Cu6ZnAl (P-6m2)

The starting structure is a calculated one from the Open Quantum Materials Database.

r2SCAN: meta-GGA DFT (our DFT code), gave the structure
PBEsol: plane-wave DFT (our DFT code), relaxed for itself
PET-OMAD-S: machine-learned potential, relaxed for itself

Computing times, on virtual CPUs of a shared AMD EPYC server
Method | k-points | One run
r2SCAN (our DFT code) | 9×9×9 | 80 s on 1 CPU
PBEsol (our DFT code) | 9×9×9 | 52 s on 1 CPU
rMS-RPBEl (VASP) | 9×9×9 | not given
r2SCAN+D4 (our DFT code) | 9×9×9 | 1.8 min on 1 CPU
HSE06 (our DFT code) | 7×7×7 | 59 s on 6 CPUs
HISS (our DFT code) | 7×7×7 | 60 s on 6 CPUs
PET-OMAD-S | n/a | under 1 s on 1 CPU
One run is the wall time to compute the 8-atom cell from scratch, at fixed geometry with those k-points, plus any analysis of its bands, orbitals and charges, which differs between methods.

The resistivity is only the part that phonons cause in a perfect, ordered crystal, by the Boltzmann equation with harmonic phonons and no thermal expansion. In tests, half of 74 compounds measured 1.1 to 2 times r2SCAN's value, or 1.2 to 2.1 times PBEsol's, in part from their defects. A quarter measured more, carbides often several times as much, and a few about a third less than was computed. The mean over directions is the inverse of the mean conductivity, and is near a polycrystal's value. The density of states is a broadened average over interpolated bands, and can be 20% or more from the value at the Fermi level itself.

data_Cu6ZnAl
_symmetry_space_group_name_H-M 'P-6m2'
_symmetry_Int_Tables_number 187
_cell_length_a 5.136
_cell_length_b 5.136
_cell_length_c 4.194
_cell_angle_alpha 90
_cell_angle_beta 90
_cell_angle_gamma 120
loop_
_atom_site_label
_atom_site_fract_x
_atom_site_fract_y
_atom_site_fract_z
Al1 0 0 0.5
Cu1 0.1677 0.3353 0
Cu2 0.0029 0.5015 0.5
Zn1 0.6667 0.3333 0

At 0 K, r2SCAN finds no imaginary vibration in a supercell of 96 atoms.

Property | r2SCAN | PBEsol | PET-OMAD-S
Formation energy (eV/atom) | −0.138 | −0.140 | −0.139
Volume per atom (Å³) | 11.98 | 11.86 | 11.87
Resistivity from phonons at 300 K (mean over directions), in μΩ cm | 3.98 | 3.85 | n/a
Bulk modulus (GPa) | n/a | 153 | 138
Density of states at E_F (states/eV per atom) | 0.31 | 0.32 | n/a

It has no band gap in r2SCAN. It has none in HSE06 or HISS either.